Relaxed structures: FeS

Films of FeS with (001) faces were cut to different thicknesses. Each has the bulk's composition, and bare surfaces. The in-plane lattice was held at the bulk's, and all atoms relaxed.

FeS (Pnma), relaxed in PBE (GPAW):
{"group": "Pnma", "cell": {"a": 5.197, "b": 3.332, "c": 5.578}, "sites": [["Fe", "4c", 0.0126, 0.25, 0.2052], ["S", "4c", 0.2145, 0.25, 0.5835]]}

FeS (Pnma), relaxed in WC (SIESTA):
{"group": "Pnma", "cell": {"a": 5.138, "b": 3.294, "c": 5.505}, "sites": [["Fe", "4c", 0.0098, 0.25, 0.203], ["S", "4c", 0.212, 0.25, 0.5847]]}

The (001) surface of FeS (Pnma), 5.6 Å film, relaxed in PBE (GPAW) (doubtful):
8
Lattice="5.197 0 0 0 3.3328 0 0 0 17.6448" pbc="T T F"
S 1.298 2.5 6.523
Fe 0.105 0.833 7.742
Fe 2.494 0.833 7.742
S 3.898 2.5 8.097
S 1.299 0.833 9.548
Fe 2.703 2.5 9.903
Fe 5.092 2.5 9.903
S 3.899 0.833 11.122

The (001) surface of FeS (Pnma), 5.6 Å film, relaxed in WC (SIESTA) (doubtful):
8
Lattice="5.1378 0 0 0 3.2931 0 0 0 17.6448" pbc="T T F"
S 1.284 2.47 6.536
Fe 0.101 0.823 7.757
Fe 2.468 0.823 7.757
S 3.853 2.47 8.103
S 1.284 0.823 9.542
Fe 2.67 2.47 9.888
Fe 5.037 2.47 9.887
S 3.854 0.823 11.108

The (001) surface of FeS (Pnma), 8.4 Å film, relaxed in PBE (GPAW) (doubtful):
12
Lattice="5.197 0 0 0 3.3328 0 0 0 20.4297" pbc="T T F"
S 1.446 2.5 6.425
Fe 0.066 0.833 7.446
Fe 2.499 0.833 7.632
S 3.961 2.5 8.043
S 1.124 0.833 9.362
Fe 2.845 2.5 9.856
Fe 0.247 2.5 10.574
S 3.723 0.833 11.068
S 1.363 2.5 12.387
Fe 5.098 0.833 12.798
Fe 2.664 0.833 12.984
S 4.045 2.5 14.004

The (001) surface of FeS (Pnma), 8.4 Å film, relaxed in WC (SIESTA) (doubtful):
12
Lattice="5.1378 0 0 0 3.2931 0 0 0 20.4297" pbc="T T F"
S 1.455 2.47 6.466
Fe 0.056 0.823 7.484
Fe 2.473 0.823 7.681
S 3.931 2.47 8.089
S 1.105 0.823 9.375
Fe 2.785 2.47 9.862
Fe 0.216 2.47 10.568
S 3.674 0.823 11.055
S 1.363 2.47 12.341
Fe 5.042 0.823 12.749
Fe 2.625 0.823 12.946
S 4.024 2.47 13.964

The (001) surface of FeS (Pnma), 11.1 Å film, relaxed in PBE (GPAW) (doubtful):
16
Lattice="5.197 0 0 0 3.3328 0 0 0 23.2146" pbc="T T F"
S 1.478 2.5 6.301
Fe 0.111 0.833 7.309
Fe 2.534 0.833 7.519
S 3.995 2.5 7.886
S 1.154 0.833 9.235
Fe 2.894 2.5 9.723
Fe 0.302 2.5 10.512
S 3.805 0.833 10.867
S 1.392 2.5 12.348
Fe 4.895 0.833 12.703
Fe 2.303 0.833 13.491
S 4.043 2.5 13.979
S 1.202 0.833 15.328
Fe 2.663 2.5 15.695
Fe 5.086 2.5 15.906
S 3.718 0.833 16.914

The (001) surface of FeS (Pnma), 11.1 Å film, relaxed in WC (SIESTA) (doubtful):
16
Lattice="5.1378 0 0 0 3.2931 0 0 0 23.2146" pbc="T T F"
S 1.481 2.47 6.374
Fe 0.102 0.823 7.379
Fe 2.508 0.823 7.602
S 3.957 2.47 7.973
S 1.128 0.823 9.278
Fe 2.826 2.47 9.771
Fe 0.269 2.47 10.522
S 3.738 0.823 10.906
S 1.4 2.47 12.309
Fe 4.868 0.823 12.692
Fe 2.312 0.823 13.443
S 4.01 2.47 13.937
S 1.181 0.823 15.241
Fe 2.629 2.47 15.613
Fe 5.036 2.47 15.835
S 3.657 0.823 16.84
